Crystal record: Ho4GdGa9Al6 (R-3m)

The starting structure is that of HoGa3 (R-3m), with the Ho on one of its sites replaced by Gd, and the Ga on one of its sites replaced by Al.

Method
VASP relaxed the atoms and the lattice in PBE+U, with PBE PAW potentials (Al, Ga_d, Gd, Ho_3), a 520 eV cutoff, Gaussian smearing of 0.1 eV, U = 6 eV on Gd f and 5×5×5 k-points along the computed cell's own vectors. The spins are collinear and spin–orbit coupling is left out, so no moment has an orbital part. An atom's moment is the part within a sphere round it, so the atoms' moments needn't add up to the cell's.

Computing times, on virtual CPUs of a shared Intel Xeon server
Method | k-points | Work | Runs | Total CPU time
PBE+U (VASP) | 5×5×5 | 1 cell of 20 atoms, relaxed | 3 | 8.9 h
A total includes any relaxation, mostly from another method's geometry, and further runs for band edges, spin states, other properties or references, whose cells and meshes can differ.

The 4f electrons of Ho are frozen in the core, as in Ho³⁺, so no computed moment includes theirs. By Hund's rules the free ion has 10 μB, from spin and orbit together, and a crystal's field can lower that. The PBE+U formation energy is against the pure elements, each relaxed by the same method, and has no fitted corrections. In a test on known compounds, such values lay typically 0.05 eV per atom from measured enthalpies, and over 0.18 in one case of ten. It doesn't show whether the crystal is stable against other compounds.

Structure
The crystal is trigonal (R-3m). Its 20-atom cell in fractional coordinates:
a, b, c = 6.122, 6.122, 12.408 Å; α, β, γ = 90°, 104.28°, 120°
Al 0.2701 0.635 0.4039
Al 0.7688 0.1338 0.4039
Al 0.7688 0.635 0.4039
Al 0.2312 0.365 0.5961
Al 0.2312 0.8662 0.5961
Al 0.7299 0.365 0.5961
Ga 0.7621 0.881 0.2018
Ga 0.3208 0.4397 0.2018
Ga 0.3208 0.881 0.2018
Ga 0.6792 0.119 0.7982
Ga 0.6792 0.5603 0.7982
Ga 0.2379 0.119 0.7982
Ga 0.5 0 0
Ga 0.5 0.5 0
Ga 0 0.5 0
Gd 0 0 0
Ho 0.2584 0.1292 0.3876
Ho 0.7416 0.8708 0.6124
Ho 0.7985 0.3993 0.1978
Ho 0.2015 0.6007 0.8022

Spin moments in μB, without the 4f electrons of Ho, in the same order of atoms:
PBE+U: 0.00 0.00 0.00 0.00 0.00 0.00 0.00 0.00 0.00 0.00 0.00 0.00 −0.01 −0.01 −0.01 6.91 −0.01 −0.01 −0.01 −0.01

Results
Property | Method and value
Net spin moment of the 20-atom cell, without the 4f electrons of Ho | PBE+U gives 7.06 μB
Formation energy | PBE+U gives −0.485 eV/atom
Volume | PBE+U gives 19.30 Å³ per atom

In PBE+U the state given has parallel spins, and no gap or one of under 0.1 eV. Its spins started with sizes of 7 μB on Gd. The crystal was relaxed from a start with parallel spins. No other order was tried, so the true one is left open. The relaxation kept the symmetry of the atoms and their starting spins. Any distortions of under 0.02 Å were then averaged out.